Crystal record: VPtS2Se2 (P2/m)

The starting structure is that of PtSe2 (P-3m1), with 1/2 of the Se replaced by S and 1/2 of the Pt replaced by V in one ordered arrangement.

Method
GPAW relaxed the cell in PBE+D3(BJ), with GPAW's PBE PAW data sets, plane waves to 550 eV, Gaussian smearing of 0.1 eV, D3(BJ) dispersion.

Computing times, on virtual CPUs of a shared server
Method | k-points | One run
PBE+D3(BJ) (GPAW) | 8×11×6 | 4.4 min on 8 CPUs
r2SCAN+rVV10 (VASP) | 8×11×6 | not given
One run is the wall time to compute the 6-atom cell from scratch, at fixed geometry with those k-points, plus any analysis of its bands, orbitals and charges, which differs between methods.

A machine-learned potential finds that this structure, once disturbed, distorts and gains at least 35 meV per atom. The density of states is a broadened average over interpolated bands, and can be 20% or more from the value at the Fermi level itself. The formation energy's elemental references include the S8 molecule. Bulk VPtS2Se2 was computed with parallel spins. At its relaxed geometry under PBE+D3(BJ), the lower of two antiparallel starts ends about 35 meV per magnetic atom higher, and no other order was tried.

Structure
The crystal is monoclinic (P2/m). Its primitive cell in extended XYZ format, in Å:
6
Lattice="5.2678 0 0.0834 0 3.462 0 0.0882 0 6.1951" pbc="T T T"
S 1.344 1.731 5.12
S 4.012 1.731 1.159
V 0 0 0
Se 3.854 0 4.278
Se 1.501 0 2.001
Pt 0.044 1.731 3.098

Properties
Formation energy (eV/atom): PBE+D3(BJ) gives −0.519
Spin moment per atom (μB): PBE+D3(BJ) gives 0.20
Volume per atom (Å³): PBE+D3(BJ) gives 18.83
Density of states at E_F (states/eV per atom): PBE+D3(BJ) gives 0.48

It has no band gap in PBE+D3(BJ).